Relaxed structures: Si3Ge2Sn

A uniaxial stress strained Si3Ge2Sn along [001]. Positive strain is tensile. Indices refer to the conventional cell of the ordered crystal (I-4m2). The atoms and the rest of the lattice relaxed, so that the only stress is the imposed one.

Si3Ge2Sn (I-4m2), relaxed in LDA (GPAW):
{"group": "I-4m2", "cell": {"a": 3.99, "c": 16.961}, "sites": [["Ge", "4f", 0, 0.5, 0.5947], ["Si", "2c", 0, 0.5, 0.25], ["Si", "4e", 0, 0, 0.1736], ["Sn", "2b", 0, 0, 0.5]]}

Si3Ge2Sn (I-4m2), -2.4% uniaxial strain along [001], relaxed in LDA (GPAW):
{"group": "I-4m2", "cell": {"a": 4.019, "c": 16.554}, "sites": [["Ge", "4f", 0, 0.5, 0.595], ["Si", "2c", 0, 0.5, 0.25], ["Si", "4e", 0, 0, 0.1739], ["Sn", "2b", 0, 0, 0.5]]}

Si3Ge2Sn (I-4m2), -2.4% uniaxial strain along [001], relaxed in OFR2 (VASP):
{"group": "I-4m2", "cell": {"a": 4.037, "c": 16.654}, "sites": [["Ge", "4f", 0, 0.5, 0.5953], ["Si", "2c", 0, 0.5, 0.25], ["Si", "4e", 0, 0, 0.1739], ["Sn", "2b", 0, 0, 0.5]]}

Si3Ge2Sn (I-4m2), -1.2% uniaxial strain along [001], relaxed in LDA (GPAW):
{"group": "I-4m2", "cell": {"a": 4.004, "c": 16.758}, "sites": [["Ge", "4f", 0, 0.5, 0.5948], ["Si", "2c", 0, 0.5, 0.25], ["Si", "4e", 0, 0, 0.1737], ["Sn", "2b", 0, 0, 0.5]]}

Si3Ge2Sn (I-4m2), -1.2% uniaxial strain along [001], relaxed in OFR2 (VASP):
{"group": "I-4m2", "cell": {"a": 4.016, "c": 16.858}, "sites": [["Ge", "4f", 0, 0.5, 0.5952], ["Si", "2c", 0, 0.5, 0.25], ["Si", "4e", 0, 0, 0.1737], ["Sn", "2b", 0, 0, 0.5]]}

Si3Ge2Sn (I-4m2), +1.2% uniaxial strain along [001], relaxed in r2SCAN (VASP):
{"group": "I-4m2", "cell": {"a": 4.006, "c": 17.351}, "sites": [["Ge", "4f", 0, 0.5, 0.5951], ["Si", "2c", 0, 0.5, 0.25], ["Si", "4e", 0, 0, 0.1736], ["Sn", "2b", 0, 0, 0.5]]}

Si3Ge2Sn (I-4m2), +1.2% uniaxial strain along [001], relaxed in PBEsol (Quantum ESPRESSO):
{"group": "I-4m2", "cell": {"a": 4.001, "c": 17.289}, "sites": [["Ge", "4f", 0, 0.5, 0.5952], ["Si", "2c", 0, 0.5, 0.25], ["Si", "4e", 0, 0, 0.1737], ["Sn", "2b", 0, 0, 0.5]]}

Si3Ge2Sn (I-4m2), +1.2% uniaxial strain along [001], relaxed in LDA (GPAW):
{"group": "I-4m2", "cell": {"a": 3.976, "c": 17.165}, "sites": [["Ge", "4f", 0, 0.5, 0.5946], ["Si", "2c", 0, 0.5, 0.25], ["Si", "4e", 0, 0, 0.1735], ["Sn", "2b", 0, 0, 0.5]]}

Si3Ge2Sn (I-4m2), +1.2% uniaxial strain along [001], relaxed in OFR2 (VASP):
{"group": "I-4m2", "cell": {"a": 3.993, "c": 17.268}, "sites": [["Ge", "4f", 0, 0.5, 0.595], ["Si", "2c", 0, 0.5, 0.25], ["Si", "4e", 0, 0, 0.1735], ["Sn", "2b", 0, 0, 0.5]]}

Si3Ge2Sn (I-4m2), +2.4% uniaxial strain along [001], relaxed in r2SCAN (VASP):
{"group": "I-4m2", "cell": {"a": 3.994, "c": 17.557}, "sites": [["Ge", "4f", 0, 0.5, 0.5951], ["Si", "2c", 0, 0.5, 0.25], ["Si", "4e", 0, 0, 0.1735], ["Sn", "2b", 0, 0, 0.5]]}

Si3Ge2Sn (I-4m2), +2.4% uniaxial strain along [001], relaxed in PBEsol (Quantum ESPRESSO):
{"group": "I-4m2", "cell": {"a": 3.988, "c": 17.494}, "sites": [["Ge", "4f", 0, 0.5, 0.5951], ["Si", "2c", 0, 0.5, 0.25], ["Si", "4e", 0, 0, 0.1736], ["Sn", "2b", 0, 0, 0.5]]}

Si3Ge2Sn (I-4m2), +2.4% uniaxial strain along [001], relaxed in LDA (GPAW):
{"group": "I-4m2", "cell": {"a": 3.963, "c": 17.368}, "sites": [["Ge", "4f", 0, 0.5, 0.5945], ["Si", "2c", 0, 0.5, 0.25], ["Si", "4e", 0, 0, 0.1734], ["Sn", "2b", 0, 0, 0.5]]}

Si3Ge2Sn (I-4m2), +2.4% uniaxial strain along [001], relaxed in OFR2 (VASP):
{"group": "I-4m2", "cell": {"a": 3.983, "c": 17.473}, "sites": [["Ge", "4f", 0, 0.5, 0.5949], ["Si", "2c", 0, 0.5, 0.25], ["Si", "4e", 0, 0, 0.1735], ["Sn", "2b", 0, 0, 0.5]]}

Si3Ge2Sn (I-4m2), +2.4% uniaxial strain along [001], other dimensions held, relaxed in r2SCAN (VASP):
{"group": "I-4m2", "cell": {"a": 4.019, "c": 17.557}, "sites": [["Ge", "4f", 0, 0.5, 0.595], ["Si", "2c", 0, 0.5, 0.25], ["Si", "4e", 0, 0, 0.1736], ["Sn", "2b", 0, 0, 0.5]]}

Si3Ge2Sn (I-4m2), +2.4% uniaxial strain along [001], other dimensions held, relaxed in PBEsol (Quantum ESPRESSO):
{"group": "I-4m2", "cell": {"a": 4.015, "c": 17.494}, "sites": [["Ge", "4f", 0, 0.5, 0.5951], ["Si", "2c", 0, 0.5, 0.25], ["Si", "4e", 0, 0, 0.1737], ["Sn", "2b", 0, 0, 0.5]]}

Si3Ge2Sn (I-4m2), +2.4% uniaxial strain along [001], other dimensions held, relaxed in LDA (GPAW):
{"group": "I-4m2", "cell": {"a": 3.99, "c": 17.368}, "sites": [["Ge", "4f", 0, 0.5, 0.5945], ["Si", "2c", 0, 0.5, 0.25], ["Si", "4e", 0, 0, 0.1734], ["Sn", "2b", 0, 0, 0.5]]}

Si3Ge2Sn (I-4m2), +2.4% uniaxial strain along [001], other dimensions held, relaxed in OFR2 (VASP):
{"group": "I-4m2", "cell": {"a": 4.004, "c": 17.473}, "sites": [["Ge", "4f", 0, 0.5, 0.5948], ["Si", "2c", 0, 0.5, 0.25], ["Si", "4e", 0, 0, 0.1735], ["Sn", "2b", 0, 0, 0.5]]}
